Relaxed structures: HfSTe

In HfSTe, every Hf atom was replaced by Ti, Sn or W. Each began in the structure of HfSTe, and the atoms and the lattice relaxed within its symmetry.

HfSTe (P-3m1), relaxed in r2SCAN+rVV10 (our DFT code):
{"group": "P-3m1", "cell": {"a": 3.77, "c": 12.786}, "sites": [["Hf", "1a", 0, 0, 0], ["Hf", "1b", 0, 0, 0.5], ["S", "2d", "1/3", "2/3", 0.1078], ["Te", "2d", "1/3", "2/3", 0.6436]]}

HfSTe (P-3m1), relaxed in LDA (VASP):
{"group": "P-3m1", "cell": {"a": 3.661, "c": 12.392}, "sites": [["Hf", "1a", 0, 0, 0], ["Hf", "1b", 0, 0, 0.5], ["S", "2d", "1/3", "2/3", 0.1135], ["Te", "2d", "1/3", "2/3", 0.6505]]}

HfSTe (P-3m1), relaxed in r2SCAN+rVV10+SOC (our DFT code):
{"group": "P-3m1", "cell": {"a": 3.768, "c": 12.779}, "sites": [["Hf", "1a", 0, 0, 0], ["Hf", "1b", 0, 0, 0.5], ["S", "2d", "1/3", "2/3", 0.1079], ["Te", "2d", "1/3", "2/3", 0.6437]]}

HfSTe (P-3m1), relaxed in optB88-vdW (CP2K):
{"group": "P-3m1", "cell": {"a": 3.794, "c": 12.778}, "sites": [["Hf", "1a", 0, 0, 0], ["Hf", "1b", 0, 0, 0.5], ["S", "2d", "1/3", "2/3", 0.1085], ["Te", "2d", "1/3", "2/3", 0.645]]}

TiSTe (P-3m1), relaxed in r2SCAN+rVV10 (our DFT code):
{"group": "P-3m1", "cell": {"a": 3.562, "c": 12.508}, "sites": [["S", "2d", "1/3", "2/3", 0.1081], ["Te", "2d", "1/3", "2/3", 0.6442], ["Ti", "1a", 0, 0, 0], ["Ti", "1b", 0, 0, 0.5]]}

TiSTe (P-3m1), relaxed in rVV10 (our DFT code):
{"group": "P-3m1", "cell": {"a": 3.596, "c": 12.502}, "sites": [["S", "2d", "1/3", "2/3", 0.1095], ["Te", "2d", "1/3", "2/3", 0.6469], ["Ti", "1a", 0, 0, 0], ["Ti", "1b", 0, 0, 0.5]]}

TiSTe (P-3m1), relaxed in LDA (VASP):
{"group": "P-3m1", "cell": {"a": 3.462, "c": 11.923}, "sites": [["S", "2d", "1/3", "2/3", 0.1153], ["Te", "2d", "1/3", "2/3", 0.6527], ["Ti", "1a", 0, 0, 0], ["Ti", "1b", 0, 0, 0.5]]}

TiSTe (P-3m1), relaxed in r2SCAN+rVV10+SOC (our DFT code):
{"group": "P-3m1", "cell": {"a": 3.564, "c": 12.477}, "sites": [["S", "2d", "1/3", "2/3", 0.1083], ["Te", "2d", "1/3", "2/3", 0.6445], ["Ti", "1a", 0, 0, 0], ["Ti", "1b", 0, 0, 0.5]]}

TiSTe (P-3m1), relaxed in optB88-vdW (CP2K):
{"group": "P-3m1", "cell": {"a": 3.601, "c": 12.505}, "sites": [["S", "2d", "1/3", "2/3", 0.1086], ["Te", "2d", "1/3", "2/3", 0.6449], ["Ti", "1a", 0, 0, 0], ["Ti", "1b", 0, 0, 0.5]]}

SnSTe (P-3m1), relaxed in r2SCAN+rVV10 (our DFT code):
{"group": "P-3m1", "cell": {"a": 3.877, "c": 12.712}, "sites": [["S", "2d", "1/3", "2/3", 0.1101], ["Sn", "1a", 0, 0, 0], ["Sn", "1b", 0, 0, 0.5], ["Te", "2d", "1/3", "2/3", 0.6447]]}

SnSTe (P-3m1), relaxed in rVV10 (our DFT code):
{"group": "P-3m1", "cell": {"a": 3.961, "c": 12.415}, "sites": [["S", "2d", "1/3", "2/3", 0.1164], ["Sn", "1a", 0, 0, 0], ["Sn", "1b", 0, 0, 0.5], ["Te", "2d", "1/3", "2/3", 0.6535]]}

SnSTe (P-3m1), relaxed in LDA (VASP):
{"group": "P-3m1", "cell": {"a": 3.83, "c": 12.066}, "sites": [["S", "2d", "1/3", "2/3", 0.1183], ["Sn", "1a", 0, 0, 0], ["Sn", "1b", 0, 0, 0.5], ["Te", "2d", "1/3", "2/3", 0.6556]]}

SnSTe (P-3m1), relaxed in r2SCAN+rVV10+SOC (our DFT code):
{"group": "P-3m1", "cell": {"a": 3.88, "c": 12.698}, "sites": [["S", "2d", "1/3", "2/3", 0.1102], ["Sn", "1a", 0, 0, 0], ["Sn", "1b", 0, 0, 0.5], ["Te", "2d", "1/3", "2/3", 0.645]]}

SnSTe (P-3m1), relaxed in optB88-vdW (CP2K):
{"group": "P-3m1", "cell": {"a": 4.006, "c": 12.27}, "sites": [["S", "2d", "1/3", "2/3", 0.1178], ["Sn", "1a", 0, 0, 0], ["Sn", "1b", 0, 0, 0.5], ["Te", "2d", "1/3", "2/3", 0.6531]]}

WSTe (P-3m1), unstable to distortion according to a learned potential, relaxed in r2SCAN+rVV10 (our DFT code):
{"group": "P-3m1", "cell": {"a": 3.385, "c": 13.119}, "sites": [["S", "2d", "1/3", "2/3", 0.1112], ["Te", "2d", "1/3", "2/3", 0.644], ["W", "1a", 0, 0, 0], ["W", "1b", 0, 0, 0.5]]}

WSTe (P-3m1), unstable to distortion according to a learned potential, relaxed in rVV10 (our DFT code):
{"group": "P-3m1", "cell": {"a": 3.44, "c": 13.104}, "sites": [["S", "2d", "1/3", "2/3", 0.1126], ["Te", "2d", "1/3", "2/3", 0.6469], ["W", "1a", 0, 0, 0], ["W", "1b", 0, 0, 0.5]]}

WSTe (P-3m1), unstable to distortion according to a learned potential, relaxed in LDA (VASP):
{"group": "P-3m1", "cell": {"a": 3.324, "c": 12.825}, "sites": [["S", "2d", "1/3", "2/3", 0.1152], ["Te", "2d", "1/3", "2/3", 0.6483], ["W", "1a", 0, 0, 0], ["W", "1b", 0, 0, 0.5]]}

WSTe (P-3m1), unstable to distortion according to a learned potential, relaxed in r2SCAN+rVV10+SOC (our DFT code):
{"group": "P-3m1", "cell": {"a": 3.387, "c": 13.117}, "sites": [["S", "2d", "1/3", "2/3", 0.1112], ["Te", "2d", "1/3", "2/3", 0.6439], ["W", "1a", 0, 0, 0], ["W", "1b", 0, 0, 0.5]]}

WSTe (P-3m1), unstable to distortion according to a learned potential, relaxed in optB88-vdW (CP2K):
{"group": "P-3m1", "cell": {"a": 3.459, "c": 12.993}, "sites": [["S", "2d", "1/3", "2/3", 0.1114], ["Te", "2d", "1/3", "2/3", 0.6463], ["W", "1a", 0, 0, 0], ["W", "1b", 0, 0, 0.5]]}

WSTe (P-3m1), held on the lattice of HfSTe, relaxed in r2SCAN+rVV10 (our DFT code):
{"group": "P-3m1", "cell": {"a": 3.77, "c": 12.789}, "sites": [["S", "2d", "1/3", "2/3", 0.1002], ["Te", "2d", "1/3", "2/3", 0.6341], ["W", "1a", 0, 0, 0], ["W", "1b", 0, 0, 0.5]]}

WSTe (P-3m1), held on the lattice of HfSTe, relaxed in rVV10 (our DFT code):
{"group": "P-3m1", "cell": {"a": 3.808, "c": 12.76}, "sites": [["S", "2d", "1/3", "2/3", 0.1023], ["Te", "2d", "1/3", "2/3", 0.6377], ["W", "1a", 0, 0, 0], ["W", "1b", 0, 0, 0.5]]}

WSTe (P-3m1), held on the lattice of HfSTe, relaxed in LDA (VASP):
{"group": "P-3m1", "cell": {"a": 3.661, "c": 12.393}, "sites": [["S", "2d", "1/3", "2/3", 0.1056], ["Te", "2d", "1/3", "2/3", 0.6409], ["W", "1a", 0, 0, 0], ["W", "1b", 0, 0, 0.5]]}

WSTe (P-3m1), held on the lattice of HfSTe, relaxed in r2SCAN+rVV10+SOC (our DFT code):
{"group": "P-3m1", "cell": {"a": 3.768, "c": 12.779}, "sites": [["S", "2d", "1/3", "2/3", 0.1001], ["Te", "2d", "1/3", "2/3", 0.6343], ["W", "1a", 0, 0, 0], ["W", "1b", 0, 0, 0.5]]}

WSTe (P-3m1), held on the lattice of HfSTe, relaxed in optB88-vdW (CP2K):
{"group": "P-3m1", "cell": {"a": 3.793, "c": 12.779}, "sites": [["S", "2d", "1/3", "2/3", 0.1014], ["Te", "2d", "1/3", "2/3", 0.637], ["W", "1a", 0, 0, 0], ["W", "1b", 0, 0, 0.5]]}
